Sr4Ag4AsPBi2 (P3m1)

This crystal was derived from Sr2Ag2PBi (P3m1) by making a 1 + 1 superlattice of P and As (0001) planes.

The geometry is from PBEsol (VASP, 450 eV cutoff) under symmetry constraints. Values from the machine-learned potential PET-MAD-S 1.6, r2SCAN (VASP) and OFR2 (VASP) follow a separate relaxation.

Computing times, on virtual CPUs of a shared AMD EPYC server
Method | k-points | One run
PBEsol (VASP) | 6×6×2 | 2.9 min on 2 CPUs
r2SCAN (VASP) | 6×6×2 | 3.2 min on 4 CPUs
OFR2 (VASP) | 6×6×2 | 3.9 min on 6 CPUs
HSE06 (VASP) | 8×8×2 | 29 min on 16 CPUs
PET-MAD-S 1.6 | n/a | under 1 s on 1 CPU
One run is the wall time to compute the 12-atom cell from scratch, at fixed geometry with those k-points, plus any analysis of its bands, orbitals and charges, which differs between methods. HSE06 (VASP) takes its exact exchange from every second k-point along each axis.

The formation energy's elemental references include orthorhombic P. Optical values are for the mean permittivity over polarisations, from direct transitions, broadened by 0.1 eV or more, and lack excitons, local fields and phonons. They have a k-mesh of their own (8×8×4), which can leave them a few per cent off. In tests on known crystals, the index and extinction at 193 nm were typically 0.1 off, and at times 0.6. OFR2 is an orbital-free form of r2SCAN, made for metals, which takes the density's Laplacian in place of the kinetic energy density.

Trigonal, P3m1 (No. 156), with a = 4.660 Å, c = 16.756 Å
As 1b (1/3, 2/3, 0.1222)
P 1b (1/3, 2/3, 0.6218)
Sr 1a (0, 0, 0.9985), 1a (0, 0, 0.5018), 1a (0, 0, 0.2370), 1a (0, 0, 0.7336)
Ag 1c (2/3, 1/3, 0.1145), 1c (2/3, 1/3, 0.6152), 1b (1/3, 2/3, 0.3568), 1b (1/3, 2/3, 0.8544)
Bi 1c (2/3, 1/3, 0.3771), 1c (2/3, 1/3, 0.8737)

Property | Method and value
Formation energy (eV/atom) | PBEsol gives −0.652, PET-MAD-S 1.6 gives −0.768, r2SCAN gives −0.760, OFR2 gives −0.701
Volume per atom (Å³) | PBEsol gives 26.26, PET-MAD-S 1.6 gives 27.14, r2SCAN gives 27.33, OFR2 gives 26.46
Reflectance at 589 nm (%) | PBEsol gives 55.0, r2SCAN gives 44.1, OFR2 gives 50.0
Refractive index at 589 nm | PBEsol gives 5.00, r2SCAN gives 4.66, OFR2 gives 5.06
Extinction coefficient at 193 nm | PBEsol gives 1.87, r2SCAN gives 1.66, OFR2 gives 1.79
Bulk modulus (GPa) | PET-MAD-S 1.6 gives 44

It has no band gap in PBEsol. It has none in HSE06 either.

At 0 K, PET-MAD-S 1.6 finds no imaginary vibration in a supercell of 48 atoms.